Relaxed structures: SiGe5

Hydrostatic pressure was applied to SiGe5. The atoms and the lattice relaxed at each pressure.

SiGe5 (I-4m2), relaxed in PBEsol (GPAW):
{"group": "I-4m2", "cell": {"a": 3.996, "c": 16.862}, "sites": [["Ge", "2a", 0, 0, 0], ["Ge", "4e", 0, 0, 0.3309], ["Ge", "4f", 0, 0.5, 0.0844], ["Si", "2d", 0, 0.5, 0.75]]}

SiGe5 (I-4m2), relaxed in rev-vdW-DF2 (VASP):
{"group": "I-4m2", "cell": {"a": 4.015, "c": 16.949}, "sites": [["Ge", "2a", 0, 0, 0], ["Ge", "4e", 0, 0, 0.3307], ["Ge", "4f", 0, 0.5, 0.0844], ["Si", "2d", 0, 0.5, 0.75]]}

SiGe5 (I-4m2), at 1.5 GPa, relaxed in PBEsol (GPAW):
{"group": "I-4m2", "cell": {"a": 3.971, "c": 16.752}, "sites": [["Ge", "2a", 0, 0, 0], ["Ge", "4e", 0, 0, 0.3309], ["Ge", "4f", 0, 0.5, 0.0844], ["Si", "2d", 0, 0.5, 0.75]]}

SiGe5 (I-4m2), at 1.5 GPa, relaxed in rev-vdW-DF2 (VASP):
{"group": "I-4m2", "cell": {"a": 3.986, "c": 16.827}, "sites": [["Ge", "2a", 0, 0, 0], ["Ge", "4e", 0, 0, 0.3307], ["Ge", "4f", 0, 0.5, 0.0844], ["Si", "2d", 0, 0.5, 0.75]]}

SiGe5 (I-4m2), at 1.5 GPa, relaxed in LDA (CP2K):
{"group": "I-4m2", "cell": {"a": 3.908, "c": 16.504}, "sites": [["Ge", "2a", 0, 0, 0], ["Ge", "4e", 0, 0, 0.3312], ["Ge", "4f", 0, 0.5, 0.0842], ["Si", "2d", 0, 0.5, 0.75]]}

SiGe5 (I-4m2), at 3 GPa, relaxed in PBEsol (GPAW):
{"group": "I-4m2", "cell": {"a": 3.947, "c": 16.651}, "sites": [["Ge", "2a", 0, 0, 0], ["Ge", "4e", 0, 0, 0.3309], ["Ge", "4f", 0, 0.5, 0.0844], ["Si", "2d", 0, 0.5, 0.75]]}

SiGe5 (I-4m2), at 3 GPa, relaxed in rev-vdW-DF2 (VASP):
{"group": "I-4m2", "cell": {"a": 3.961, "c": 16.719}, "sites": [["Ge", "2a", 0, 0, 0], ["Ge", "4e", 0, 0, 0.3307], ["Ge", "4f", 0, 0.5, 0.0844], ["Si", "2d", 0, 0.5, 0.75]]}

SiGe5 (I-4m2), at 3 GPa, relaxed in LDA (CP2K):
{"group": "I-4m2", "cell": {"a": 3.886, "c": 16.41}, "sites": [["Ge", "2a", 0, 0, 0], ["Ge", "4e", 0, 0, 0.3312], ["Ge", "4f", 0, 0.5, 0.0842], ["Si", "2d", 0, 0.5, 0.75]]}

SiGe5 (I-4m2), at 4.5 GPa, relaxed in PBEsol (GPAW):
{"group": "I-4m2", "cell": {"a": 3.925, "c": 16.558}, "sites": [["Ge", "2a", 0, 0, 0], ["Ge", "4e", 0, 0, 0.3309], ["Ge", "4f", 0, 0.5, 0.0844], ["Si", "2d", 0, 0.5, 0.75]]}

SiGe5 (I-4m2), at 4.5 GPa, relaxed in rev-vdW-DF2 (VASP):
{"group": "I-4m2", "cell": {"a": 3.938, "c": 16.619}, "sites": [["Ge", "2a", 0, 0, 0], ["Ge", "4e", 0, 0, 0.3307], ["Ge", "4f", 0, 0.5, 0.0844], ["Si", "2d", 0, 0.5, 0.75]]}

SiGe5 (I-4m2), at 4.5 GPa, relaxed in r2SCAN (GPAW):
{"group": "I-4m2", "cell": {"a": 3.923, "c": 16.58}, "sites": [["Ge", "2a", 0, 0, 0], ["Ge", "4e", 0, 0, 0.331], ["Ge", "4f", 0, 0.5, 0.0843], ["Si", "2d", 0, 0.5, 0.75]]}

SiGe5 (I-4m2), at 4.5 GPa, relaxed in LDA (CP2K):
{"group": "I-4m2", "cell": {"a": 3.866, "c": 16.322}, "sites": [["Ge", "2a", 0, 0, 0], ["Ge", "4e", 0, 0, 0.3312], ["Ge", "4f", 0, 0.5, 0.0842], ["Si", "2d", 0, 0.5, 0.75]]}
